Tetragonal Sr4CdO5 from first principles

This crystal was derived from Sr4CaS5 (I4/mmm) by replacing Ca by Ba, then replacing S by O, then replacing Ba by Cd.

How was it computed?
The geometry is from r2SCAN (our DFT code, 500 eV cutoff) under symmetry constraints. Single-point runs followed with the hybrid HSE06 (VASP). Values from PBEsol (our DFT code) follow a separate relaxation.

Computing times, on virtual CPUs of a shared AMD EPYC server
Method | k-points | One run
r2SCAN (our DFT code) | 7×7×7 | 56 s on 1 CPU
PBEsol (our DFT code) | 7×7×7 | 30 s on 1 CPU
r2SCAN+D4 (our DFT code) | 7×7×7 | 78 s on 1 CPU
MGGAC (VASP) | 7×7×7 | not given
r2SCAN0+SOC (our DFT code) | 4×4×4 | 1.8 min on 6 CPUs
HSE06 (VASP) | 4×4×4 | not given
One run is the wall time to compute the 10-atom cell from scratch, at fixed geometry with those k-points, plus any analysis of its bands, orbitals and charges, which differs between methods.

Where are the atoms?
The crystal is tetragonal (I4/mmm). Its primitive cell in extended XYZ format, in Å:
10
Lattice="0 -3.6071 0 -3.6071 0 0 1.8035 -1.8035 -12.5768" pbc="T T T"
O -1.804 -1.804 0
O -1.804 -1.804 -10.209
O 0 -3.607 -2.368
O -1.804 -1.804 -5.013
O 0 -3.607 -7.564
Cd 0 0 0
Sr -1.804 -1.804 -7.585
Sr 0 -3.607 -4.991
Sr -1.804 -1.804 -2.378
Sr 0 -3.607 -10.199

What is known of its stability?
At 0 K, r2SCAN finds it unstable, with imaginary vibration at the zone centre (down to 60i cm⁻¹).

What does the calculation predict?
Method | Band gap (eV) | Formation energy (eV/atom) | Volume per atom (Å³) | Bulk modulus (GPa)
r2SCAN | 2.32 | −2.615 | 16.36 | n/a
HSE06 | 3.11 | n/a | n/a | n/a
PBEsol | 1.86 | −2.449 | 16.04 | 97

In r2SCAN the gap is indirect; the valence edge is mainly O p; the conduction edge is mainly Cd s, O p and Sr s. r2SCAN0 typically makes a semiconductor's gap 0.7 eV too wide. The hybrid r2SCAN0+SOC in our DFT code disagrees on the band gap, giving 4.15 eV.